Relaxed structures: AgCu4In

One point defect at a time was put into AgCu4In: Cu vacancy; Ag-on-Cu antisite; In vacancy. The perfect cell has 24 atoms. Its lattice was held, and the atoms relaxed.

A neutral Cu vacancy in AgCu4In (F-43m), 24-atom cell, relaxed in r2SCAN:
{"group": "R3m", "cell": {"a": 9.855, "c": 12.069}, "sites": [["Ag", "3a", 0, 0, 0.0045], ["Ag", "9b", 0.0007, 0.5003, 0.9995], ["Cu", "9b", 0.0006, 0.5003, 0.3747], ["Cu", "9b", 0.0828, 0.1655, 0.5362], ["Cu", "9b", 0.165, 0.0825, 0.2125], ["Cu", "18c", 0.083, 0.4163, 0.5419], ["In", "3a", 0, 0, 0.7506], ["In", "9b", 0.1676, 0.3353, 0.0833]]}

A neutral Cu vacancy in AgCu4In (F-43m), 24-atom cell, relaxed in PBEsol:
{"group": "R3m", "cell": {"a": 9.797, "c": 11.999}, "sites": [["Ag", "3a", 0, 0, 0.0052], ["Ag", "9b", 0.1671, 0.3342, 0.3324], ["Cu", "9b", 0.0004, 0.5002, 0.3747], ["Cu", "9b", 0.0829, 0.1657, 0.5352], ["Cu", "9b", 0.165, 0.0825, 0.2138], ["Cu", "18c", 0.0831, 0.4164, 0.542], ["In", "3a", 0, 0, 0.7504], ["In", "9b", 0.1677, 0.3354, 0.0831]]}

A neutral Ag-on-Cu antisite in AgCu4In (F-43m), 24-atom cell, relaxed in r2SCAN:
{"group": "R3m", "cell": {"a": 9.855, "c": 12.069}, "sites": [["Ag", "3a", 0, 0, 0.3747], ["Ag", "3a", 0, 0, 0.9965], ["Ag", "9b", 0.1683, 0.3366, 0.3337], ["Cu", "9b", 0.0003, 0.5001, 0.3748], ["Cu", "9b", 0.0839, 0.1677, 0.5489], ["Cu", "9b", 0.1676, 0.0838, 0.2011], ["Cu", "18c", 0.083, 0.416, 0.5417], ["In", "3a", 0, 0, 0.7531], ["In", "9b", 0.0041, 0.5021, 0.7499]]}

A neutral Ag-on-Cu antisite in AgCu4In (F-43m), 24-atom cell, relaxed in PBEsol:
{"group": "R3m", "cell": {"a": 9.797, "c": 11.999}, "sites": [["Ag", "3a", 0, 0, 0.3748], ["Ag", "3a", 0, 0, 0.9966], ["Ag", "9b", 0.1682, 0.3363, 0.3336], ["Cu", "9b", 0.0002, 0.5001, 0.3748], ["Cu", "9b", 0.0839, 0.1677, 0.5488], ["Cu", "9b", 0.1675, 0.0838, 0.2013], ["Cu", "18c", 0.0831, 0.4161, 0.5417], ["In", "3a", 0, 0, 0.7529], ["In", "9b", 0.0035, 0.5018, 0.7499]]}

A neutral In vacancy in AgCu4In (F-43m), 24-atom cell, relaxed in r2SCAN:
{"group": "P-43m", "cell": {"a": 6.968}, "sites": [["Ag", "4e", 0.2358, 0.2358, 0.7642], ["Cu", "4e", 0.3757, 0.3757, 0.3757], ["Cu", "12i", 0.1262, 0.1262, 0.377], ["In", "3c", 0, 0.5, 0.5]]}

A neutral In vacancy in AgCu4In (F-43m), 24-atom cell, relaxed in PBEsol:
{"group": "P-43m", "cell": {"a": 6.927}, "sites": [["Ag", "4e", 0.2379, 0.2379, 0.7621], ["Cu", "4e", 0.3755, 0.3755, 0.3755], ["Cu", "12i", 0.1256, 0.1256, 0.3761], ["In", "3c", 0, 0.5, 0.5]]}
